Relaxed structures: TiSi2O6

In TiSi2O6, every Si atom was replaced by Ge or Sn. Each began in the structure of TiSi2O6, and the atoms and the lattice relaxed within its symmetry.

TiSn2O6 (C2), relaxed in PBEsol (VASP):
{"group": "C2", "cell": {"a": 10.081, "b": 4.022, "c": 6.147, "beta": 112.05}, "sites": [["O", "4c", 0.0032, 0.6763, 0.7198], ["O", "4c", 0.1511, 0.2089, 0.0797], ["O", "4c", 0.1971, 0.1896, 0.5807], ["Sn", "4c", 0.1735, 0.6891, 0.6192], ["Ti", "2a", 0, 0.4722, 0]]}

TiGe2O6 (C2), held on the lattice of TiSi2O6, relaxed in r2SCAN (VASP):
{"group": "C2", "cell": {"a": 9.324, "b": 4.907, "c": 5.632, "beta": 91.04}, "sites": [["Ge", "4c", 0.2281, 0.2208, 0.334], ["O", "4c", 0.0615, 0.3457, 0.2365], ["O", "4c", 0.1434, 0.7797, 0.885], ["O", "4c", 0.2143, 0.8685, 0.3937], ["Ti", "2a", 0, 0.5704, 0]]}
